Relaxed structures from a DFT study of In on Ti's site in TiO2 (P42/mnm)

They can include metastable forms and reference structures, such as a clean host or a free molecule. Learned potentials proposed many of the starting structures, and made any amorphous part.

A periodic cell (InO52Ti25, charge -1), relaxed in r2SCAN:
78
Lattice="9.1927 0 -2.9531 0 4.5963 -8.8593 4.5963 9.1927 0" pbc="T T T"
Ti 6.917 6.882 -10.341
O 10.09 8.291 -10.323
O 8.287 10.075 -10.338
Ti 11.517 11.466 -10.321
O 10.081 12.889 -10.317
O 8.232 5.546 -10.171
Ti 4.619 4.63 -8.855
O 10.596 6.004 -8.854
O 1.478 6.067 -8.854
O 3.223 7.824 -8.855
Ti 4.613 9.183 -8.878
O 5.984 10.622 -8.856
O 10.568 10.587 -8.85
O 7.773 12.408 -8.859
O 12.373 12.387 -8.859
Ti 9.22 4.622 -8.799
O 5.953 6.023 -8.834
O 7.773 7.821 -8.837
Ti 9.176 9.208 -8.845
O 5.485 3.705 -7.392
O 3.692 5.501 -7.366
O 8.287 5.507 -7.354
Ti 2.335 6.927 -7.377
Ti 6.923 6.893 -7.378
Ti 11.476 6.913 -7.379
O 5.501 8.308 -7.389
O 10.086 8.292 -7.377
O 3.697 10.098 -7.378
O 8.286 10.088 -7.378
O 12.885 10.104 -7.414
Ti 6.894 11.536 -7.387
Ti 11.482 11.507 -7.393
O 0.944 3.646 -7.224
O 3.231 3.181 -5.885
O 7.764 3.223 -5.929
Ti 4.583 4.59 -5.895
Ti 9.182 4.55 -5.868
O 5.992 5.994 -5.908
O 10.576 5.983 -5.92
O 3.206 7.806 -5.89
O 7.79 7.797 -5.901
Ti 4.637 9.198 -5.922
Ti 9.172 9.207 -5.901
O 6.022 10.565 -5.881
O 10.549 10.61 -5.926
O 12.834 10.149 -4.591
O 5.498 8.282 -4.453
Ti 2.305 2.275 -4.421
Ti 6.867 2.262 -4.434
O 0.901 3.684 -4.399
O 5.496 3.705 -4.433
O 10.091 3.688 -4.43
O 3.695 5.501 -4.43
O 8.285 5.48 -4.426
Ti 11.448 6.848 -4.428
Ti 6.886 6.857 -4.436
O 10.091 8.291 -4.445
O 8.3 10.086 -4.412
In 9.182 0.005 -2.953
O 1.413 1.402 -2.95
O 3.216 3.204 -2.959
O 7.8 3.168 -2.955
Ti 4.591 4.595 -2.961
O 6.011 5.971 -2.97
O 10.562 5.963 -2.955
O 12.302 7.723 -2.956
O 3.185 7.786 -2.957
O 7.831 7.767 -2.974
Ti 4.553 9.18 -3.008
O 6.011 1.383 -2.949
Ti 9.18 4.586 -2.918
Ti 9.188 9.134 -2.942
O 5.548 8.248 -1.634
O 3.705 0.9 -1.489
Ti 2.308 2.284 -1.489
O 5.498 3.715 -1.473
O 3.695 5.5 -1.487
Ti 6.86 6.921 -1.476

A periodic cell (InO52Ti25, charge +1), relaxed in r2SCAN:
78
Lattice="9.1927 0 -2.9531 0 4.5963 -8.8593 4.5963 9.1927 0" pbc="T T T"
Ti 6.876 6.954 -10.305
O 10.077 8.19 -10.334
O 8.3 10.056 -10.324
Ti 11.448 11.422 -10.274
O 10.097 12.867 -10.314
O 8.253 5.65 -10.07
Ti 4.606 4.679 -8.886
O 3.103 7.68 -8.865
Ti 4.583 9.216 -8.879
O 5.943 10.649 -8.897
O 7.832 12.382 -8.856
O 12.379 12.38 -8.876
Ti 9.248 4.603 -8.785
O 5.954 6.031 -8.817
O 10.647 6.013 -8.829
O 7.738 7.848 -8.809
Ti 9.174 9.133 -8.791
O 10.564 10.558 -8.829
O 5.498 3.743 -7.396
O 3.659 5.502 -7.385
O 5.466 8.288 -7.394
O 10.094 8.278 -7.354
O 3.661 10.036 -7.38
O 8.277 10.073 -7.392
O 12.879 10.126 -7.418
Ti 6.851 11.596 -7.416
Ti 11.44 11.558 -7.399
O 0.916 3.704 -7.279
O 8.284 5.506 -7.33
Ti 6.892 6.869 -7.341
Ti 11.46 6.864 -7.257
Ti 2.448 7.021 -7.173
O 3.235 3.2 -5.942
O 7.753 3.223 -5.928
Ti 4.572 4.588 -5.909
Ti 9.11 4.556 -5.867
O 5.977 6.008 -5.884
O 10.566 5.962 -5.89
O 7.778 7.802 -5.881
Ti 4.709 9.25 -5.944
Ti 9.16 9.263 -5.903
O 6.02 10.594 -5.932
O 10.528 10.642 -5.932
O 3.236 7.83 -5.811
O 12.803 10.168 -4.617
O 10.117 8.284 -4.468
Ti 2.319 2.307 -4.443
Ti 6.829 2.298 -4.428
O 10.069 3.602 -4.408
O 0.912 3.713 -4.396
O 5.489 3.734 -4.41
O 3.687 5.496 -4.419
O 8.266 5.451 -4.4
Ti 11.412 6.845 -4.379
Ti 6.898 6.929 -4.429
O 5.508 8.312 -4.44
O 8.318 10.094 -4.414
O 1.4 1.439 -3.078
Ti 4.51 9.267 -3.065
O 3.218 3.19 -2.987
Ti 4.63 4.687 -2.958
O 7.865 7.752 -2.972
Ti 9.252 9.14 -2.959
In 8.876 0.082 -2.879
O 6.083 1.343 -2.946
O 7.773 3.178 -2.941
Ti 9.218 4.505 -2.946
O 10.533 5.933 -2.933
O 5.934 6.1 -2.88
O 12.307 7.633 -2.938
O 3.258 7.752 -2.895
O 3.834 0.947 -1.557
Ti 2.368 2.311 -1.587
O 5.466 3.71 -1.471
O 3.632 5.428 -1.464
Ti 7.051 6.837 -1.458
O 5.801 8.666 -1.48
O 1.561 0.684 -0.669

A periodic cell (InO128Ti63, charge -1), relaxed in r2SCAN:
192
Lattice="-9.1927 -9.1927 0 9.1927 -9.1927 0 0 -9.1927 11.8124" pbc="T T T"
O -1.382 -15.207 -0.001
O -3.195 -12.391 -0.001
O 1.403 -12.396 0
O -6.009 -10.579 -0.001
O -1.395 -10.593 -0.001
Ti 4.604 -9.202 0
O -7.718 -7.723 0.001
O -3.216 -3.223 -0.001
Ti -2.278 -16.099 1.481
Ti 2.327 -16.063 1.473
O -3.697 -14.686 1.476
O 0.906 -14.683 1.484
O -5.488 -12.894 1.477
O -0.898 -12.892 1.47
O 3.699 -12.889 1.481
Ti -6.901 -11.474 1.48
Ti -2.296 -11.494 1.475
Ti 2.306 -11.496 1.478
Ti 6.902 -11.5 1.487
O -3.694 -10.096 1.469
O 0.905 -10.095 1.47
O 5.494 -10.096 1.483
O -5.485 -8.291 1.483
O -0.897 -8.293 1.47
O 3.702 -8.294 1.469
Ti -2.296 -6.89 1.476
Ti 2.304 -6.896 1.475
O -3.691 -5.499 1.48
O 0.906 -5.497 1.468
O -0.897 -3.705 1.482
O -0.953 -17.435 1.641
O -8.238 -10.149 1.639
Ti -4.59 -13.79 2.936
O 1.4 -12.391 2.95
O -1.394 -10.592 2.946
Ti 0.004 -9.193 2.943
O -3.193 -7.798 2.949
O 1.403 -7.795 2.946
O -1.392 -5.997 2.949
Ti 0.02 -18.372 3.002
O -3.227 -16.968 2.975
O 1.412 -16.979 2.959
O -1.416 -15.157 2.973
O 3.211 -15.18 2.969
Ti -0.005 -13.792 2.953
Ti 4.605 -13.786 2.956
O -7.77 -12.424 2.974
O -3.193 -12.39 2.952
O 5.991 -12.4 2.968
O -5.96 -10.612 2.973
O 3.201 -10.591 2.951
O 7.788 -10.603 2.959
Ti -4.594 -9.201 2.953
Ti 4.606 -9.186 2.952
O 3.201 -5.997 2.952
Ti 0.017 -4.595 2.954
O 3.699 -17.491 4.428
Ti -2.305 -16.08 4.432
Ti 2.302 -16.088 4.431
O -3.697 -14.686 4.435
O 0.899 -14.692 4.428
O 5.501 -14.692 4.43
O -5.489 -12.893 4.434
O -0.892 -12.881 4.433
O 3.699 -12.889 4.43
O 8.3 -12.89 4.428
Ti -6.882 -11.503 4.433
Ti -2.294 -11.491 4.429
Ti 2.306 -11.496 4.426
Ti 6.901 -11.489 4.429
O -3.684 -10.089 4.432
O 0.905 -10.096 4.413
O 5.501 -10.09 4.429
O -0.897 -8.293 4.413
O 3.69 -8.3 4.433
Ti -2.298 -6.894 4.423
Ti 2.305 -6.895 4.43
O 0.898 -5.508 4.432
O 0.909 -19.292 4.469
O -0.903 -17.481 4.469
O -1.397 -19.786 5.911
Ti -0.001 -18.388 5.925
O -3.202 -16.984 5.911
O 1.402 -16.988 5.909
O -5.992 -15.188 5.902
O -1.399 -15.182 5.912
O 3.2 -15.19 5.909
Ti -4.594 -13.791 5.899
Ti 0.003 -13.791 5.904
Ti 4.6 -13.79 5.91
O -7.787 -12.4 5.912
O -3.195 -12.391 5.901
O 1.406 -12.4 5.897
O 5.998 -12.393 5.908
O -5.984 -10.597 5.913
O -1.396 -10.593 5.901
O 3.209 -10.598 5.898
Ti -4.594 -9.195 5.905
Ti 0.008 -9.195 5.885
Ti 4.599 -9.194 5.904
O -3.202 -7.792 5.896
O 1.402 -7.795 5.899
O -1.4 -5.989 5.897
Ti 0.003 -4.597 5.904
O 0.908 -10.1 7.341
O -0.903 -8.289 7.34
O -0.892 -22.074 7.377
Ti -2.297 -20.688 7.381
Ti 2.304 -20.689 7.385
O -3.684 -19.282 7.377
O 0.903 -19.289 7.396
O -5.495 -17.491 7.381
O -0.899 -17.487 7.396
O 3.69 -17.492 7.377
Ti -6.896 -16.092 7.382
Ti -2.299 -16.086 7.384
Ti 2.3 -16.091 7.381
Ti 6.887 -16.077 7.374
O -8.294 -14.692 7.381
O -3.693 -14.692 7.379
O 0.898 -14.7 7.377
O 5.494 -14.688 7.374
O -5.495 -12.89 7.38
O -0.893 -12.89 7.381
O 3.702 -12.895 7.374
Ti -2.296 -11.492 7.38
Ti 2.308 -11.499 7.376
O -3.692 -10.091 7.381
O 5.966 -16.969 8.835
O -5.984 -15.181 8.842
O 7.776 -15.158 8.835
O -3.205 -12.402 8.841
O 1.421 -12.424 8.836
O 3.233 -10.614 8.835
Ti -0.02 -9.205 8.809
Ti -0.008 -22.989 8.857
O -3.195 -21.584 8.858
O 1.399 -21.585 8.86
O -1.396 -19.787 8.863
O 3.199 -19.784 8.86
Ti -4.596 -18.397 8.854
Ti 0.002 -18.388 8.867
Ti 4.599 -18.382 8.856
O -7.782 -16.979 8.851
O -3.194 -16.991 8.859
O 1.4 -16.989 8.863
O -1.394 -15.191 8.86
O 3.199 -15.191 8.858
Ti -4.599 -13.796 8.852
Ti 0.01 -13.789 8.854
Ti 4.594 -13.789 8.873
O -1.406 -10.603 8.851
O 8.243 -17.431 10.17
O 0.957 -10.145 10.17
O 0.904 -23.877 10.327
O -0.899 -22.085 10.341
O 3.697 -22.083 10.329
Ti -2.297 -20.687 10.336
Ti 2.302 -20.692 10.334
O -3.695 -19.288 10.34
O 0.903 -19.289 10.339
O 5.492 -19.291 10.325
O -5.487 -17.486 10.326
O -0.899 -17.487 10.339
O 3.701 -17.486 10.34
Ti -6.888 -16.088 10.324
Ti -2.3 -16.086 10.332
Ti 2.304 -16.09 10.336
Ti 6.9 -16.104 10.326
O -3.693 -14.693 10.329
O 0.905 -14.69 10.339
O 5.494 -14.687 10.332
O -0.9 -12.899 10.326
O 3.703 -12.896 10.333
Ti -2.322 -11.521 10.339
Ti 2.281 -11.476 10.326
Ti 0.005 -22.99 11.81
O 3.205 -19.788 11.811
Ti -4.595 -18.383 11.81
Ti 0.003 -18.387 11.811
O -3.198 -16.987 11.811
O 1.402 -16.989 11.811
O 6.015 -17.002 11.81
O -5.97 -15.168 11.811
O -1.397 -15.186 11.81
O 3.201 -15.19 11.811
Ti -4.594 -13.791 11.811
Ti 0.004 -13.788 11.809
Ti 4.597 -13.789 11.811
O 1.388 -12.375 11.81
O -1.469 -10.666 11.81
In 0.001 -9.193 11.811

A periodic cell (InO128Ti63, charge +1), relaxed in r2SCAN:
192
Lattice="-9.1927 -9.1927 0 9.1927 -9.1927 0 0 -9.1927 11.8124" pbc="T T T"
O -1.392 -15.207 0.002
Ti -4.589 -13.772 0.047
Ti 0.034 -13.832 0.005
O -3.174 -12.398 0.01
O 1.415 -12.425 0.004
O -5.942 -10.585 0.026
O -1.367 -10.607 0.007
O 3.227 -10.626 0.003
Ti 4.603 -9.217 0.007
O -3.156 -7.802 0.009
O 1.411 -7.792 0.006
O 6.047 -7.831 0.019
O -1.373 -5.991 0.009
O 3.22 -5.99 0.006
Ti 0.029 -4.574 0.004
O -3.251 -3.267 0.005
In 8.879 -9.111 0.085
Ti -2.309 -16.036 1.505
O 0.912 -14.784 1.472
O -3.701 -14.665 1.488
O 3.681 -12.951 1.478
O -5.497 -12.884 1.482
O -0.865 -12.91 1.474
Ti -2.269 -11.497 1.486
Ti 2.315 -11.514 1.486
Ti 6.881 -11.536 1.498
Ti -6.94 -11.414 1.484
O -3.662 -10.086 1.479
O 0.923 -10.105 1.47
O 5.513 -10.11 1.485
O -5.493 -8.291 1.47
O -0.882 -8.302 1.471
O 3.714 -8.302 1.467
Ti -2.268 -6.892 1.487
Ti 2.313 -6.892 1.476
O -3.718 -5.54 1.476
O 0.933 -5.477 1.469
O -0.897 -3.714 1.49
O -8.27 -10.086 1.593
O -0.927 -17.333 1.747
Ti 2.455 -15.99 1.676
O 3.216 -10.612 2.949
O 7.804 -10.605 2.946
Ti -4.569 -9.216 2.949
Ti 0.011 -9.194 2.922
O 1.413 -7.797 2.933
O 3.22 -5.992 2.944
Ti 0.045 -18.389 3.039
O -3.228 -16.955 2.987
O 1.466 -16.987 2.974
O 3.24 -15.175 3.039
O -1.43 -15.121 2.996
Ti -4.607 -13.752 2.964
Ti 0 -13.805 2.971
Ti 4.679 -13.754 2.957
O -7.771 -12.394 2.976
O -3.177 -12.391 2.957
O 1.418 -12.413 2.954
O 6.005 -12.409 2.981
O -5.968 -10.592 2.974
O -1.371 -10.602 2.955
Ti 4.624 -9.181 2.952
O -3.188 -7.796 2.955
O -1.384 -5.995 2.953
Ti 0.03 -4.586 2.962
O 3.711 -17.498 4.448
O -3.688 -14.67 4.437
O 0.917 -14.709 4.44
O 5.504 -14.686 4.44
O -5.475 -12.875 4.444
O -0.864 -12.884 4.439
O 3.712 -12.891 4.424
O 8.31 -12.884 4.428
Ti -6.866 -11.497 4.448
Ti -2.282 -11.503 4.434
Ti 2.322 -11.504 4.423
O -3.674 -10.099 4.433
O 0.921 -10.101 4.407
O 5.526 -10.096 4.425
O -0.885 -8.298 4.41
O 3.701 -8.312 4.426
Ti -2.292 -6.896 4.428
Ti 2.324 -6.887 4.395
O 0.912 -5.505 4.427
O 0.929 -19.277 4.489
O -0.885 -17.476 4.492
Ti -2.289 -16.084 4.456
Ti 6.941 -11.464 4.459
Ti 2.28 -16.147 4.551
Ti 0.037 -9.21 5.839
O -1.37 -19.798 5.923
Ti -4.577 -18.385 5.9
O -3.182 -16.976 5.918
O -5.971 -15.183 5.859
O -1.371 -15.176 5.924
O 3.214 -15.194 5.929
Ti -9.174 -13.792 5.907
Ti -4.559 -13.801 5.906
Ti 0.037 -13.792 5.919
Ti 4.587 -13.759 5.899
O -7.779 -12.391 5.913
O -3.168 -12.388 5.921
O 1.421 -12.388 5.912
O 6.008 -12.392 5.91
O -5.964 -10.606 5.932
O -1.374 -10.589 5.9
O 3.216 -10.595 5.908
Ti -4.581 -9.201 5.91
O -3.194 -7.791 5.901
O 1.412 -7.804 5.862
O -1.396 -5.986 5.898
Ti -0.007 -18.399 5.956
O 1.403 -16.992 5.965
Ti -6.877 -16.115 7.305
O -0.912 -8.276 7.329
O -0.881 -22.089 7.39
Ti -2.286 -20.71 7.406
Ti 2.317 -20.702 7.398
O -3.644 -19.29 7.357
O 0.921 -19.296 7.411
O -5.457 -17.494 7.37
O -0.876 -17.491 7.41
O 3.698 -17.501 7.389
Ti -2.263 -16.077 7.398
Ti 2.331 -16.074 7.446
Ti 6.866 -16.049 7.366
O -8.272 -14.685 7.363
O -3.679 -14.698 7.385
O 0.944 -14.662 7.414
O 5.495 -14.667 7.375
O -5.487 -12.912 7.389
O -0.874 -12.88 7.385
O 3.684 -12.897 7.398
Ti -2.248 -11.465 7.377
Ti 2.298 -11.455 7.39
O -3.655 -10.084 7.4
O 0.91 -10.077 7.35
O -7.791 -16.956 8.73
Ti -0.073 -9.115 8.745
Ti -4.518 -18.395 8.846
O 5.95 -16.947 8.832
O -5.969 -15.216 8.803
O 7.773 -15.159 8.833
Ti -4.565 -13.786 8.845
Ti 4.624 -13.788 8.847
O -3.198 -12.41 8.825
O 3.271 -10.6 8.834
Ti 0.011 -23.018 8.853
O -3.182 -21.593 8.87
O 1.412 -21.61 8.872
O -1.373 -19.8 8.871
O 3.219 -19.805 8.874
Ti 0.021 -18.402 8.878
Ti 4.604 -18.388 8.863
O -3.127 -16.999 8.852
O 1.417 -16.982 8.884
O -1.368 -15.174 8.871
O 3.229 -15.191 8.886
Ti 0.03 -13.75 8.873
O 1.363 -12.271 8.928
O -1.329 -10.626 8.899
O 8.21 -17.426 10.147
Ti -6.823 -16.092 10.198
O 0.906 -23.974 10.343
O -0.868 -22.111 10.344
O 3.684 -22.14 10.336
Ti 2.307 -20.715 10.342
O -3.656 -19.309 10.345
O 0.926 -19.299 10.348
O 5.514 -19.302 10.33
O -0.874 -17.493 10.348
O -5.349 -17.444 10.278
Ti -2.256 -16.079 10.34
Ti 6.847 -16.065 10.325
O -3.708 -14.73 10.336
O 0.942 -14.657 10.343
O 5.487 -14.674 10.345
O -0.92 -12.927 10.341
O 3.711 -12.87 10.341
Ti -2.355 -11.565 10.335
O 1.21 -9.714 10.341
Ti -2.257 -20.703 10.355
O 3.713 -17.493 10.357
Ti 2.315 -16.088 10.368
Ti 2.443 -11.495 10.354
O -7.634 -17.697 11.15
Ti -4.547 -18.356 11.793
Ti 0.023 -18.399 11.808
O -6.088 -15.316 11.805
Ti -4.621 -13.845 11.804
O 1.375 -12.302 11.782
O -1.478 -10.748 11.804

A periodic cell (InO52Ti25, net moment 1 μB), relaxed in HSE06:
78
Lattice="9.1927 0 -2.9531 0 4.5963 -8.8593 4.5963 9.1927 0" pbc="T T T"
Ti 6.93 6.878 -10.322
O 10.094 8.278 -10.32
O 8.311 10.046 -10.331
Ti 11.499 11.463 -10.324
O 10.074 12.895 -10.32
O 8.237 5.552 -10.147
Ti 4.611 4.649 -8.871
O 1.489 6.058 -8.866
O 3.219 7.816 -8.857
Ti 4.593 9.205 -8.91
O 5.991 10.632 -8.871
O 10.572 10.592 -8.853
O 7.765 12.4 -8.872
O 12.357 12.384 -8.857
Ti 9.216 4.593 -8.798
O 5.958 6.028 -8.826
O 10.615 6.006 -8.836
O 7.77 7.814 -8.827
Ti 9.237 9.149 -8.802
O 5.466 3.715 -7.391
O 3.695 5.491 -7.367
O 8.297 5.501 -7.351
Ti 2.34 6.925 -7.378
Ti 6.923 6.897 -7.367
O 5.496 8.315 -7.398
O 10.096 8.297 -7.361
O 3.704 10.093 -7.383
O 8.303 10.075 -7.385
O 12.868 10.115 -7.44
Ti 6.877 11.546 -7.38
Ti 11.425 11.56 -7.392
O 0.94 3.656 -7.229
Ti 4.646 9.18 -5.981
O 3.216 3.177 -5.878
O 7.748 3.225 -5.929
Ti 4.578 4.609 -5.893
Ti 9.14 4.593 -5.865
O 5.993 6.005 -5.897
O 10.591 6 -5.918
O 3.204 7.794 -5.898
O 7.777 7.793 -5.893
Ti 9.153 9.24 -5.89
O 6.025 10.573 -5.89
O 10.553 10.622 -5.918
O 12.835 10.152 -4.589
O 5.478 8.303 -4.462
Ti 2.286 2.293 -4.428
Ti 6.875 2.271 -4.429
O 0.88 3.685 -4.385
O 5.483 3.72 -4.427
O 10.082 3.694 -4.435
O 3.705 5.498 -4.426
O 8.292 5.472 -4.403
Ti 2.297 6.875 -4.428
Ti 6.846 6.91 -4.42
Ti 11.445 6.865 -4.421
O 10.076 8.295 -4.437
O 8.3 10.08 -4.407
Ti 4.47 9.27 -3.104
O 3.198 3.192 -2.966
Ti 9.225 4.544 -2.96
Ti 4.597 4.57 -2.961
O 12.308 7.712 -2.956
Ti 9.21 9.148 -2.951
In 9.148 0.038 -2.936
O 1.413 1.376 -2.93
O 6.021 1.389 -2.947
O 7.8 3.158 -2.945
O 6.005 5.997 -2.947
O 10.568 5.963 -2.947
O 3.212 7.789 -2.929
O 7.805 7.773 -2.95
O 5.551 8.236 -1.637
O 3.719 0.903 -1.489
Ti 2.319 2.279 -1.477
O 5.488 3.723 -1.476
O 3.688 5.485 -1.487
Ti 7.022 6.77 -1.468

A periodic cell (InO52Ti25, charge +1), relaxed in DD-RSH-CAM:
78
Lattice="9.1927 0 -2.9531 0 4.5963 -8.8593 4.5963 9.1927 0" pbc="T T T"
Ti 6.909 6.947 -10.302
O 10.074 8.203 -10.323
O 8.313 10.05 -10.318
Ti 11.464 11.411 -10.264
O 10.082 12.879 -10.315
O 8.241 5.622 -10.093
Ti 4.631 4.692 -8.877
O 3.024 7.602 -8.865
Ti 4.689 9.326 -8.893
O 5.966 10.666 -8.892
O 7.814 12.377 -8.857
O 12.344 12.357 -8.874
Ti 9.28 4.66 -8.765
O 5.959 6.037 -8.817
O 10.644 6.017 -8.82
O 7.744 7.826 -8.812
Ti 9.188 9.116 -8.769
O 10.57 10.565 -8.832
O 5.488 3.744 -7.389
O 3.677 5.49 -7.37
O 5.469 8.31 -7.399
O 10.092 8.279 -7.355
O 3.686 10.045 -7.388
O 8.308 10.049 -7.387
O 12.887 10.111 -7.423
Ti 11.427 11.571 -7.414
Ti 6.858 11.654 -7.392
O 0.914 3.709 -7.262
O 8.287 5.499 -7.335
Ti 6.884 6.88 -7.331
Ti 11.48 6.868 -7.242
Ti 2.454 7.027 -7.175
Ti 4.723 9.261 -5.956
O 3.224 3.206 -5.938
O 7.741 3.211 -5.93
Ti 9.074 4.546 -5.857
Ti 4.566 4.591 -5.895
O 5.99 6.016 -5.887
O 10.588 5.975 -5.9
O 7.761 7.784 -5.882
Ti 9.162 9.283 -5.896
O 6.029 10.603 -5.941
O 10.53 10.646 -5.924
O 3.239 7.823 -5.834
O 12.774 10.149 -4.614
Ti 2.298 2.303 -4.425
Ti 6.828 2.285 -4.425
O 10.05 3.613 -4.417
O 0.892 3.725 -4.411
O 5.477 3.737 -4.411
O 8.289 5.434 -4.408
O 3.708 5.493 -4.41
Ti 11.378 6.835 -4.369
Ti 6.871 6.951 -4.435
O 5.494 8.318 -4.442
O 10.099 8.28 -4.448
O 8.318 10.076 -4.421
O 1.384 1.454 -3.101
Ti 4.483 9.284 -3.064
O 3.204 3.165 -2.979
Ti 9.246 4.485 -2.961
O 7.849 7.741 -2.972
In 8.871 0.036 -2.882
O 6.06 1.367 -2.948
O 7.77 3.161 -2.938
Ti 4.654 4.682 -2.949
O 10.537 5.918 -2.936
O 5.974 6.077 -2.887
O 12.271 7.621 -2.939
O 3.231 7.752 -2.901
Ti 9.267 9.153 -2.948
Ti 2.379 2.285 -1.581
O 3.822 0.919 -1.545
O 5.473 3.73 -1.461
O 3.665 5.432 -1.46
Ti 7.127 6.826 -1.481
O 5.769 8.703 -1.505
O 1.503 0.687 -0.727

A periodic cell (InO52Ti25, net moment 1 μB), relaxed in DD-RSH-CAM:
78
Lattice="9.1927 0 -2.9531 0 4.5963 -8.8593 4.5963 9.1927 0" pbc="T T T"
Ti 6.923 6.881 -10.318
O 10.091 8.282 -10.32
O 8.323 10.035 -10.333
Ti 11.496 11.459 -10.329
O 10.071 12.899 -10.321
O 8.232 5.557 -10.13
Ti 4.608 4.647 -8.872
O 1.495 6.066 -8.869
O 3.219 7.815 -8.858
Ti 4.591 9.206 -8.906
O 5.998 10.629 -8.875
O 10.574 10.592 -8.853
O 7.766 12.391 -8.873
O 12.352 12.38 -8.859
Ti 9.216 4.592 -8.794
O 5.961 6.028 -8.826
O 10.617 6.009 -8.837
O 7.768 7.808 -8.825
Ti 9.235 9.149 -8.798
O 5.466 3.718 -7.39
O 3.7 5.487 -7.368
Ti 2.339 6.923 -7.379
Ti 6.917 6.897 -7.364
O 5.494 8.316 -7.398
O 10.093 8.296 -7.364
O 3.705 10.093 -7.389
O 8.309 10.07 -7.38
O 12.872 10.11 -7.443
Ti 6.87 11.546 -7.383
Ti 11.421 11.562 -7.395
O 8.294 5.5 -7.346
O 0.936 3.659 -7.225
Ti 4.644 9.181 -5.989
O 3.208 3.175 -5.881
O 7.744 3.222 -5.93
Ti 4.576 4.608 -5.891
Ti 9.141 4.591 -5.874
O 5.995 6.008 -5.893
O 10.594 6.002 -5.916
O 3.202 7.792 -5.899
O 7.773 7.789 -5.892
Ti 9.156 9.237 -5.892
O 6.027 10.58 -5.89
O 10.555 10.626 -5.918
O 12.833 10.151 -4.592
O 5.469 8.314 -4.46
Ti 2.29 2.292 -4.42
Ti 6.876 2.275 -4.431
O 0.881 3.686 -4.39
O 5.479 3.72 -4.428
O 10.081 3.694 -4.438
O 3.709 5.496 -4.426
O 8.296 5.467 -4.411
Ti 2.3 6.873 -4.427
Ti 6.848 6.914 -4.418
Ti 11.445 6.868 -4.424
O 10.074 8.297 -4.433
O 8.303 10.076 -4.411
Ti 4.459 9.283 -3.101
O 3.201 3.192 -2.965
Ti 9.23 4.538 -2.972
Ti 4.6 4.575 -2.959
O 10.569 5.961 -2.951
O 12.302 7.707 -2.957
Ti 9.208 9.152 -2.951
In 9.13 0.058 -2.923
O 1.414 1.379 -2.931
O 6.023 1.392 -2.947
O 7.798 3.155 -2.944
O 6.013 6 -2.947
O 3.211 7.789 -2.932
O 7.803 7.769 -2.947
O 5.553 8.234 -1.625
O 3.716 0.898 -1.486
Ti 2.324 2.285 -1.48
O 5.484 3.728 -1.477
O 3.697 5.488 -1.487
Ti 7.047 6.746 -1.468

A periodic cell (InO52Ti25, charge +1), relaxed in HSE06:
78
Lattice="9.1927 0 -2.9531 0 4.5963 -8.8593 4.5963 9.1927 0" pbc="T T T"
Ti 6.886 6.951 -10.303
O 10.073 8.198 -10.336
O 8.303 10.056 -10.322
Ti 11.451 11.417 -10.272
O 10.093 12.872 -10.313
O 8.249 5.635 -10.08
Ti 4.61 4.685 -8.885
O 3.09 7.669 -8.865
Ti 4.599 9.239 -8.882
O 5.953 10.659 -8.896
O 7.825 12.378 -8.854
O 12.369 12.373 -8.874
Ti 9.255 4.614 -8.778
O 5.958 6.032 -8.816
O 10.647 6.016 -8.83
O 7.743 7.836 -8.81
Ti 9.18 9.124 -8.781
O 10.57 10.565 -8.833
O 5.495 3.745 -7.393
O 3.667 5.496 -7.383
O 5.469 8.297 -7.397
O 10.092 8.28 -7.353
O 3.673 10.042 -7.38
O 8.29 10.059 -7.393
O 12.884 10.12 -7.418
Ti 6.85 11.613 -7.416
Ti 11.431 11.566 -7.399
O 0.915 3.702 -7.269
O 8.284 5.502 -7.33
Ti 6.891 6.866 -7.34
Ti 11.458 6.86 -7.255
Ti 2.452 7.028 -7.172
Ti 4.728 9.251 -5.951
O 3.229 3.199 -5.939
O 7.75 3.218 -5.93
Ti 4.568 4.587 -5.907
Ti 9.097 4.552 -5.862
O 5.983 6.012 -5.886
O 10.576 5.97 -5.894
O 7.773 7.794 -5.881
Ti 9.159 9.27 -5.898
O 6.029 10.596 -5.931
O 10.529 10.646 -5.932
O 3.237 7.826 -5.825
O 12.79 10.16 -4.616
O 10.11 8.286 -4.461
Ti 2.317 2.306 -4.432
Ti 6.824 2.292 -4.428
O 10.063 3.606 -4.409
O 0.905 3.721 -4.4
O 5.483 3.739 -4.411
O 8.274 5.446 -4.404
O 3.697 5.492 -4.412
Ti 11.402 6.846 -4.367
Ti 6.895 6.937 -4.431
O 5.503 8.313 -4.442
O 8.32 10.086 -4.416
O 1.395 1.449 -3.084
Ti 4.491 9.27 -3.071
O 3.214 3.18 -2.977
Ti 9.228 4.497 -2.953
Ti 4.641 4.694 -2.955
O 7.859 7.748 -2.974
Ti 9.254 9.142 -2.952
In 8.875 0.066 -2.881
O 6.074 1.359 -2.947
O 7.768 3.172 -2.94
O 10.536 5.928 -2.933
O 5.951 6.09 -2.885
O 12.294 7.634 -2.938
O 3.238 7.748 -2.9
O 3.83 0.934 -1.552
Ti 2.373 2.311 -1.584
O 5.467 3.719 -1.461
O 3.645 5.433 -1.463
Ti 7.072 6.829 -1.463
O 5.797 8.685 -1.492
O 1.541 0.679 -0.696
